Triclinic BiMnPtO5 from first principles

The starting structure is that of MnBiVO5 (P-1), with V replaced by Pt.

Method
VASP relaxed the atoms and the lattice in PBE+U, with PBE PAW potentials (O, Mn_pv, Pt, Bi), a 520 eV cutoff, Gaussian smearing of 0.05 eV, U = 3.9 eV on Mn d and 5×4×4 k-points along the computed cell's own vectors. r2SCAN was run once at that geometry, with no U, from the same starting spins. The spins are collinear and spin–orbit coupling is left out, so no moment has an orbital part. An atom's moment is the part within a sphere round it, so the atoms' moments needn't add up to the cell's. In a test, such moments on V to Ni lay typically 0.2 to 0.4 μB from measured ordered moments. In a test, a search of spin orders like the one below ended with antiparallel spins for three in four known antiferromagnets, and with parallel ones for seven in eight ferromagnets.

Computing times, on virtual CPUs of a shared server
Method | k-points | Work | Runs | Total CPU time
PBE+U (VASP) | 5×4×4 | 1 cell of 16 atoms, relaxed | 7 | 4.4 h
r2SCAN (VASP) | 5×4×4 | 1 cell of 16 atoms, fixed geometry | 1 | 96 min
A total includes any relaxation, mostly from another method's geometry, and further runs for band edges, spin states, other properties or references, whose cells and meshes can differ.

The atoms moved far, or the cell changed much in shape, as it relaxed. So its bonds may not be those of the starting structure. In a metal, r2SCAN tends to overstate moments. The PBE+U formation energy is against the pure elements, each relaxed by the same method but with no U on Mn. It includes the fitted corrections of Wang et al. (2021) that the Materials Project uses: −0.687 eV for each O and −1.668 eV for each Mn. In a test on known compounds, such values lay typically 0.05 eV per atom from measured enthalpies, and over 0.18 in one case of ten. It doesn't show whether the crystal is stable against other compounds.

Structure
The crystal is triclinic, P-1 (No. 2), with a = 5.438 Å, b = 6.804 Å, c = 7.147 Å, α = 69.8°, β = 87.3°, γ = 66.7°. These and the sites are of the conventional cell, and the computed one has 16 atoms.

Element | Site | Position | Spin moment in PBE+U (μB) | Spin moment in r2SCAN (μB)
O | 2i | 0.0191, 0.7775, 0.6353 | −0.10 | −0.15
O | 2i | 0.2912, 0.1706, 0.8653 | −0.14 | −0.18
O | 2i | 0.2691, 0.4316, 0.0710 | −0.13 | −0.36
O | 2i | 0.2832, 0.4257, 0.4881 | −0.02 | −0.04
O | 2i | 0.1591, 0.8731, 0.2204 | −0.13 | −0.20
Mn | 2i | 0.0845, 0.2391, 0.6157 | 3.92 | 3.69
Pt | 2i | 0.1779, 0.1710, 0.1339 | −0.43 | −0.76
Bi | 2i | 0.5483, 0.5412, 0.2409 | 0.00 | −0.02

Results
Net spin moment of the 16-atom cell: PBE+U gives 6.07 μB, r2SCAN gives 4.05 μB
Formation energy: PBE+U gives −1.341 eV/atom
Volume: PBE+U gives 14.17 Å³ per atom

In PBE+U the state given has antiparallel spins that don't cancel, and no gap or one of under 0.1 eV. Its spins started with sizes of 5 μB on Mn. The crystal was first relaxed from a start with parallel spins, and one other pattern of signs was then tried at that geometry. The first state is the one given. The other had antiparallel spins that cancel, and lay 13 meV per atom of Mn above it. An order that wasn't tried may lie lower. The relaxation kept the symmetry of the atoms and their starting spins. Any distortions of under 0.02 Å were then averaged out. r2SCAN reached another spin state than PBE+U did.